Computed properties of ZrTaSi (Imma)

ZrTaSi was modelled from ZrTaAl (Imma) by replacing Al by Si.

The DFT code relaxed the cell in r2SCAN, with the DFT code's soft PAW datasets, plane waves to 500 eV, Gaussian smearing of 0.1 eV. A copy was also relaxed with the hybrid HSE06.

Computing times, on virtual CPUs of a shared AMD EPYC server
Method | k-points | One run
r2SCAN | 10×10×10 | 54 s on 1 CPU
r2SCAN+SOC | 10×10×10 | 75 s on 2 CPUs
HSE06 | 8×8×8 | 32 s on 6 CPUs
One run is the wall time to compute the 6-atom cell from scratch, at fixed geometry with those k-points, plus any analysis of its bands, orbitals and charges, which differs between methods.

A machine-learned potential finds that this structure, once disturbed, distorts and gains at least 167 meV per atom. The plasma energy is the unscreened one, from the bands' slopes on the Fermi surface, which was sampled on a fine grid of its own, and not on the k-mesh. It is not the plasmon's energy, which is shifted by transitions between bands. Among metals that have been measured, Drude fits to optical data mostly come within 10% of such values for simple and noble metals. They are up to about 40% lower for transition metals and their compounds, and lower still for strongly correlated ones. The mean over directions is a root mean square. Spin-orbit coupling can matter with Ta: in tests on metals with 5d elements, it lowered the plasma energy by 5% typically and 17% at most. The product ρλ of resistivity and mean free path follows from the Fermi surface alone, which was sampled on a fine grid of its own, and not on the k-mesh. It assumes one mean free path λ for all electrons, and gives neither ρ nor λ by itself. The smaller it is, the less resistivity a thin film's or wire's surfaces add. As a guide to real films it is rough: among metals that have been measured, fits to resistivity against thickness match it for some, and are larger for most, at times tenfold. The mean over directions is a harmonic one. Spin-orbit coupling can matter with Ta: in tests on W and Pt, it raised ρλ by 10 to 25%. HSE06 tends to make a metal's bands too wide and its moments too large, so a GGA is often nearer to measurement.

data_ZrTaSi
_symmetry_space_group_name_H-M 'Imma'
_symmetry_Int_Tables_number 74
_cell_length_a 5.31
_cell_length_b 5.377
_cell_length_c 7.493
_cell_angle_alpha 90
_cell_angle_beta 90
_cell_angle_gamma 90
loop_
_atom_site_label
_atom_site_fract_x
_atom_site_fract_y
_atom_site_fract_z
Si1 0.25 0.25 0.75
Zr1 0 0.25 0.1261
Ta1 0 0 0.5

Method | Formation energy (eV/atom) | Volume per atom (Å³) | Drude plasma energy (mean over directions), in eV | Resistivity times mean free path, ρλ (mean over directions), in 10⁻¹⁶ Ω m²
r2SCAN | −0.481 | 17.83 | 4.09 | 13.4
HSE06 | −0.515 | 17.78 | n/a | n/a

It has no band gap in r2SCAN, and the states at the Fermi level are mainly Zr d and Ta d. It has none in HSE06 either.

At 0 K, PBEsol in a DFT program finds no imaginary vibration at the zone centre.